Relaxed structures: Hf3Ge2

A uniaxial stress strained Hf3Ge2 along [110]. Positive strain is tensile. The atoms and the rest of the lattice relaxed, so that the only stress is the imposed one.

Hf3Ge2 (P4/mbm), +1.2% uniaxial strain along [110], relaxed in r2SCAN:
{"group": "Cmmm", "cell": {"a": 10.04, "b": 10.183, "c": 3.685}, "sites": [["Ge", "4g", 0.131, 0.5, 0], ["Ge", "4i", 0, 0.1311, 0], ["Hf", "4e", 0.25, 0.25, 0], ["Hf", "4h", 0.1695, 0, 0.5], ["Hf", "4j", 0, 0.3301, 0.5]]}

Hf3Ge2 (P4/mbm), +1.2% uniaxial strain along [110], relaxed in PBEsol:
{"group": "Cmmm", "cell": {"a": 9.988, "b": 10.134, "c": 3.638}, "sites": [["Ge", "4g", 0.1304, 0.5, 0], ["Ge", "4i", 0, 0.1305, 0], ["Hf", "4e", 0.25, 0.25, 0], ["Hf", "4h", 0.1701, 0, 0.5], ["Hf", "4j", 0, 0.3294, 0.5]]}

Hf3Ge2 (P4/mbm), +2.4% uniaxial strain along [110], relaxed in r2SCAN:
{"group": "Cmmm", "cell": {"a": 10.014, "b": 10.304, "c": 3.671}, "sites": [["Ge", "4g", 0.1311, 0.5, 0], ["Ge", "4i", 0, 0.1316, 0], ["Hf", "4e", 0.25, 0.25, 0], ["Hf", "4h", 0.169, 0, 0.5], ["Hf", "4j", 0, 0.3302, 0.5]]}

Hf3Ge2 (P4/mbm), +2.4% uniaxial strain along [110], relaxed in PBEsol:
{"group": "Cmmm", "cell": {"a": 9.968, "b": 10.254, "c": 3.619}, "sites": [["Ge", "4g", 0.1304, 0.5, 0], ["Ge", "4i", 0, 0.1308, 0], ["Hf", "4e", 0.25, 0.25, 0], ["Hf", "4h", 0.1695, 0, 0.5], ["Hf", "4j", 0, 0.3295, 0.5]]}

Hf3Ge2 (P4/mbm), +3.6% uniaxial strain along [110], relaxed in r2SCAN:
{"group": "Cmmm", "cell": {"a": 9.99, "b": 10.425, "c": 3.656}, "sites": [["Ge", "4g", 0.1311, 0.5, 0], ["Ge", "4i", 0, 0.1321, 0], ["Hf", "4e", 0.25, 0.25, 0], ["Hf", "4h", 0.1684, 0, 0.5], ["Hf", "4j", 0, 0.3304, 0.5]]}

Hf3Ge2 (P4/mbm), +3.6% uniaxial strain along [110], relaxed in PBEsol:
{"group": "Cmmm", "cell": {"a": 9.949, "b": 10.374, "c": 3.602}, "sites": [["Ge", "4g", 0.1304, 0.5, 0], ["Ge", "4i", 0, 0.1312, 0], ["Hf", "4e", 0.25, 0.25, 0], ["Hf", "4h", 0.169, 0, 0.5], ["Hf", "4j", 0, 0.3296, 0.5]]}

Hf3Ge2 (P4/mbm), +3.6% uniaxial strain along [110], other dimensions held, relaxed in r2SCAN:
{"group": "Cmmm", "cell": {"a": 10.062, "b": 10.425, "c": 3.702}, "sites": [["Ge", "4g", 0.1317, 0.5, 0], ["Ge", "4i", 0, 0.1324, 0], ["Hf", "4e", 0.25, 0.25, 0], ["Hf", "4h", 0.1683, 0, 0.5], ["Hf", "4j", 0, 0.3308, 0.5]]}

Hf3Ge2 (P4/mbm), +3.6% uniaxial strain along [110], other dimensions held, relaxed in PBEsol:
{"group": "Cmmm", "cell": {"a": 10.014, "b": 10.374, "c": 3.653}, "sites": [["Ge", "4g", 0.131, 0.5, 0], ["Ge", "4i", 0, 0.1316, 0], ["Hf", "4e", 0.25, 0.25, 0], ["Hf", "4h", 0.1689, 0, 0.5], ["Hf", "4j", 0, 0.3299, 0.5]]}
